Relaxed structures: BaGeAs

The outermost plane of As on both faces of a (11-20) film of BaGeAs was replaced by Al, P or Sb. The film has 12 atoms in its cell. They relaxed, at the in-plane lattice that an earlier step gave it.

A (11-20) film of BaGeAs, about 9 Å thick, relaxed in PBEsol (our DFT code):
12
Lattice="4.6536 0 0 0 7.9368 0 0 0 19.8738" pbc="T T F"
Ge 2.327 1.256 6.555
Ba 0 4.06 6.702
As 2.327 6.701 6.796
As 2.327 2.521 8.694
Ge 2.327 5.319 8.863
Ba 0 7.921 8.86
Ge 2.327 1.35 11.011
Ba 0 3.952 11.014
As 2.327 6.49 11.18
As 2.327 2.733 13.078
Ba 0 0.092 13.171
Ge 2.327 5.225 13.319

A (11-20) film of BaGeAs, about 9 Å thick, relaxed in r2SCAN (VASP):
12
Lattice="4.6536 0 0 0 7.9368 0 0 0 19.8738" pbc="T T F"
Ge 2.327 1.238 6.484
Ba 0 4.066 6.612
As 2.327 6.706 6.755
As 2.327 2.513 8.611
Ge 2.327 5.329 8.843
Ba 0 7.927 8.868
Ge 2.327 1.361 11.031
Ba 0 3.958 11.006
As 2.327 6.482 11.263
As 2.327 2.737 13.119
Ba 0 0.098 13.261
Ge 2.327 5.206 13.39

A (11-20) film of BaGeAs, about 9 Å thick, with Al for the outermost As, relaxed in PBEsol (our DFT code):
12
Lattice="4.6536 0 0 0 7.9368 0 0 0 19.7938" pbc="T T F"
Ge 2.327 1.327 6.542
Ba 0 3.774 6.487
Al 2.327 6.736 6.487
Ge 2.327 5.299 8.574
As 2.327 2.636 8.696
Ba 0 0.069 8.963
Ba 0 4.037 10.831
As 2.327 6.604 11.097
Ge 2.327 1.331 11.22
Al 2.327 2.768 13.307
Ge 2.327 5.296 13.252
Ba 0 7.743 13.307

A (11-20) film of BaGeAs, about 9 Å thick, with Al for the outermost As, relaxed in r2SCAN (VASP):
12
Lattice="4.6536 0 0 0 7.9368 0 0 0 19.7938" pbc="T T F"
Ba 0 3.741 6.202
Ge 2.327 1.29 6.328
Al 2.327 6.752 6.374
Ge 2.327 5.239 8.329
As 2.327 2.718 8.444
Ba 0 0.101 8.998
Ba 0 4.07 10.796
As 2.327 6.686 11.35
Ge 2.327 1.271 11.464
Al 2.327 2.784 13.42
Ge 2.327 5.258 13.465
Ba 0 7.71 13.592

A (11-20) film of BaGeAs, about 9 Å thick, with P for the outermost As, relaxed in PBEsol (our DFT code):
12
Lattice="4.6536 0 0 0 7.9368 0 0 0 19.7938" pbc="T T F"
Ge 2.327 1.087 6.487
Ba 0 4.185 6.715
P 2.327 6.678 6.927
As 2.327 2.517 8.525
Ba 0 0 8.833
Ge 2.327 5.376 8.909
Ge 2.327 1.407 10.885
Ba 0 3.968 10.961
As 2.327 6.485 11.269
P 2.327 2.709 12.867
Ba 0 0.217 13.079
Ge 2.327 5.055 13.306

A (11-20) film of BaGeAs, about 9 Å thick, with P for the outermost As, relaxed in r2SCAN (VASP):
12
Lattice="4.6536 0 0 0 7.9368 0 0 0 19.7938" pbc="T T F"
Ge 2.327 1.086 6.438
Ba 0 4.157 6.628
P 2.327 6.698 6.88
As 2.327 2.504 8.479
Ba 0 0.007 8.85
Ge 2.327 5.39 8.86
Ge 2.327 1.421 10.934
Ba 0 3.975 10.944
As 2.327 6.472 11.315
P 2.327 2.73 12.914
Ba 0 0.189 13.165
Ge 2.327 5.055 13.356

A (11-20) film of BaGeAs, about 9 Å thick, with Sb for the outermost As, relaxed in PBEsol (our DFT code):
12
Lattice="4.6536 0 0 0 7.9368 0 0 0 19.7938" pbc="T T F"
Ge 2.327 1.424 6.529
Sb 2.327 6.702 6.473
Ba 0 3.94 6.592
Ge 2.327 5.246 8.747
As 2.327 2.538 8.764
Ba 0 7.929 8.83
Ge 2.327 1.277 11.047
Ba 0 3.961 10.964
As 2.327 6.507 11.03
Ba 0 7.908 13.202
Sb 2.327 2.733 13.321
Ge 2.327 5.392 13.265

A (11-20) film of BaGeAs, about 9 Å thick, with Sb for the outermost As, relaxed in r2SCAN (VASP):
12
Lattice="4.6536 0 0 0 7.9368 0 0 0 19.7938" pbc="T T F"
Ge 2.327 1.413 6.438
Sb 2.327 6.705 6.406
Ba 0 3.941 6.477
As 2.327 2.545 8.667
Ge 2.327 5.245 8.717
Ba 0 7.929 8.829
Ba 0 3.96 10.965
Ge 2.327 1.277 11.077
As 2.327 6.514 11.127
Ba 0 7.91 13.317
Sb 2.327 2.737 13.388
Ge 2.327 5.381 13.356
